Relaxed structures: GaSe

Biaxial strain was applied to GaSe in the (0001) plane. Positive strain is tensile. The atoms and the rest of the lattice relaxed, so that the only stress is the imposed one.

GaSe (R3m), -2% biaxial strain in the (0001) plane, relaxed in PBE+D3(BJ) (GPAW):
{"group": "R3m", "cell": {"a": 3.704, "c": 24.099}, "sites": [["Ga", "3a", 0, 0, 0.0506], ["Ga", "3a", 0, 0, 0.949], ["Se", "3a", 0, 0, 0.2318], ["Se", "3a", 0, 0, 0.4346]]}

GaSe (R3m), -1% biaxial strain in the (0001) plane, relaxed in PBE+D3(BJ) (GPAW):
{"group": "R3m", "cell": {"a": 3.742, "c": 23.949}, "sites": [["Ga", "3a", 0, 0, 0.0513], ["Ga", "3a", 0, 0, 0.9491], ["Se", "3a", 0, 0, 0.5655], ["Se", "3a", 0, 0, 0.7681]]}

GaSe (R3m), +2% biaxial strain in the (0001) plane, other dimensions held, relaxed in PBE+D3(BJ) (GPAW):
{"group": "R3m", "cell": {"a": 3.856, "c": 23.796}, "sites": [["Ga", "3a", 0, 0, 0.0519], ["Ga", "3a", 0, 0, 0.9485], ["Se", "3a", 0, 0, 0.5668], ["Se", "3a", 0, 0, 0.7668]]}
